Relaxed structures: SnS2

One point defect at a time was put into SnS2: S vacancy; Sn vacancy; H interstitial. The perfect cell has 30 atoms. Its lattice was held, and the atoms relaxed.

SnS2 (I-42d), relaxed in PBE:
{"group": "I-42d", "cell": {"a": 6.139, "c": 9.852}, "sites": [["S", "8d", 0.2335, 0.25, 0.125], ["Sn", "4a", 0, 0, 0]]}

A neutral S vacancy in SnS2 (I-42d), 30-atom cell, relaxed in PBE:
29
Lattice="0 0 9.8517 -9.2083 3.0694 4.9259 -3.0694 -9.2083 -4.9259" pbc="T T T"
Sn -3.055 -6.255 -2.357
S -4.723 -7.647 -1.262
Sn -6.192 -6.148 -0.014
S -1.34 -1.59 1.047
S -10.824 -4.631 1.239
S -4.74 -4.612 1.211
Sn -6.157 -3.078 2.478
S -4.69 -7.697 3.705
S -7.635 -4.592 3.67
S -1.507 -4.486 3.673
S -4.608 -1.685 3.746
S -10.811 -1.991 4.118
Sn -3.061 -9.123 4.814
Sn -3.04 -3.093 4.965
Sn -9.137 -3.414 5.21
S -7.787 -7.546 6.093
S -4.557 1.514 6.132
S -7.749 -1.635 6.192
S -1.64 -1.526 6.2
S -4.405 -4.622 6.285
Sn -9.15 -5.768 7.099
Sn -9.173 -0.019 7.323
Sn -3.106 0.02 7.395
S -7.636 -4.607 8.639
S -7.675 1.437 8.578
S -4.61 -1.402 8.676
Sn -6.146 0.052 9.884
S -7.566 -1.464 11.162
S -7.733 1.99 13.109

A neutral Sn vacancy in SnS2 (I-42d), 30-atom cell, relaxed in PBE:
{"group": "I-4", "cell": {"a": 13.727, "c": 9.852}, "sites": [["S", "8g", 0.0237, 0.8358, 0.0818], ["S", "8g", 0.0343, 0.4329, 0.9082], ["S", "8g", 0.0426, 0.8549, 0.6307], ["S", "8g", 0.057, 0.3351, 0.3328], ["S", "8g", 0.2223, 0.7244, 0.8703], ["Sn", "2b", 0, 0, 0.5], ["Sn", "8g", 0.0869, 0.6758, 0.0192], ["Sn", "8g", 0.1178, 0.1872, 0.2302]]}

A neutral H interstitial in SnS2 (I-42d), 30-atom cell, relaxed in PBE:
31
Lattice="0 0 9.8517 -9.2083 3.0694 4.9259 -3.0694 -9.2083 -4.9259" pbc="T T T"
Sn -3.085 -6.131 -2.43
S -4.623 -7.485 -1.182
Sn -12.262 -6.1 0.04
Sn -6.223 -5.984 0.041
S -10.83 -4.525 1.189
S -4.666 -4.397 1.213
S -1.396 -1.504 1.288
H -8.044 -7.28 2.293
Sn -6.093 -2.993 2.544
S -10.708 -1.604 3.644
S -4.713 -7.837 3.75
S -7.611 -4.476 3.747
S -7.647 1.724 3.699
S -4.539 -1.582 3.791
Sn -9.227 -3.054 4.91
Sn -3.041 -3.104 4.952
S -10.714 -4.611 6.032
S -4.508 -4.613 6.148
S -7.769 -1.531 6.138
S -7.798 -7.615 6.195
S -4.663 1.07 6.21
S -1.639 -1.608 6.279
Sn -9.231 -6.011 7.361
Sn -9.174 -0.003 7.402
Sn -3.108 -0.265 7.643
S -7.714 -4.514 8.471
S -10.685 -1.439 8.654
S -7.63 1.404 8.664
S -4.615 -1.604 8.984
Sn -6.17 -0.013 10.008
S -7.624 -1.445 11.305
